Monoclinic Cd2Mg7ZnTe10 from first principles

This crystal was modelled from CdZn4Se5 (R3m) by replacing Se by Te, then replacing 87.5% of the Zn by Mg in an ordered pattern.

How was it computed?
The geometry is from PBEsol (VASP, 450 eV cutoff) under symmetry constraints. Single-point runs followed with the hybrid HSE06@PBE (GPAW).

Computing times, on virtual CPUs of a shared server
Method | k-points | One run
PBEsol (VASP) | 5×3×1 | not given
HSE06@PBE (GPAW) | 3×2×1 | 3.2 min on 6 CPUs
One run is the wall time to compute the 20-atom cell from scratch, at fixed geometry with those k-points, plus any analysis of its bands, orbitals and charges, which differs between methods.

Spin-orbit coupling is left out of the properties listed below, though the crystal holds Te.

Where are the atoms?
The crystal is monoclinic (Pm). Its primitive cell in extended XYZ format, in Å:
20
Lattice="-4.5371 0 0 0 -7.8618 -0.0013 0 2.6237 18.5031" pbc="T T T"
Mg 0 -2.628 14.737
Mg -2.269 1.317 14.808
Mg 0 0.028 11.066
Mg -2.269 -3.951 11.02
Mg -2.269 -1.31 7.417
Mg -2.269 -6.533 3.804
Mg 0 -2.641 3.751
Zn 0 -5.237 7.413
Te -2.269 -1.322 15.67
Te 0 -5.229 15.72
Te 0 -2.619 11.941
Te -2.269 1.318 12.024
Te 0 0.1 8.28
Te -2.269 -4.022 8.226
Te -2.269 -1.316 4.641
Te 0 -5.236 4.767
Te -2.269 -6.539 1.015
Te 0 -2.634 0.967
Cd -2.269 -1.317 18.474
Cd 0 -7.855 0.027

What does the calculation predict?
Property | PBEsol | HSE06@PBE
Band gap (eV) | 1.48 | 2.32
Formation energy (eV/atom) | −0.682 | n/a
Volume per atom (Å³) | 33.00 | n/a

In PBEsol the gap is direct in this ordered cell; the valence edge is mainly Te p; the conduction edge is mainly Te s and Zn s.

What is known of its stability?
At 0 K, the machine-learned potential SevenNet-l3i5 finds no imaginary vibration in a supercell of 80 atoms. Its PBEsol energy of mixing from CdZn4Te5 and CdMg4Te5 in the R3m structure is +5 meV/atom.